Relaxed structures: AlN

A uniaxial stress strained AlN along [11-20]. Positive strain is tensile. The atoms and the rest of the lattice relaxed, so that the only stress is the imposed one.

AlN (P63mc), -0.8% uniaxial strain along [11-20], relaxed in PBEsol (VASP):
{"group": "Cmc2_1", "cell": {"a": 3.089, "b": 5.406, "c": 4.992}, "sites": [["Al", "4a", 0, 0.3337, 0.5006], ["N", "4a", 0, 0.3343, 0.1194]]}

AlN (P63mc), -1.6% uniaxial strain along [11-20], relaxed in PBEsol (VASP):
{"group": "Cmc2_1", "cell": {"a": 3.064, "b": 5.419, "c": 5.0}, "sites": [["Al", "4a", 0, 0.334, 0.5002], ["N", "4a", 0, 0.3353, 0.1198]]}

AlN (P63mc), -2.4% uniaxial strain along [11-20], relaxed in PBEsol (VASP):
{"group": "Cmc2_1", "cell": {"a": 3.039, "b": 5.431, "c": 5.008}, "sites": [["Al", "4a", 0, 0.3343, 0.4998], ["N", "4a", 0, 0.3363, 0.1202]]}

AlN (P63mc), -2.4% uniaxial strain along [11-20], other dimensions held, relaxed in PBEsol (VASP):
{"group": "Cmc2_1", "cell": {"a": 3.039, "b": 5.393, "c": 4.984}, "sites": [["Al", "4a", 0, 0.3341, 0.4999], ["N", "4a", 0, 0.3357, 0.1201]]}
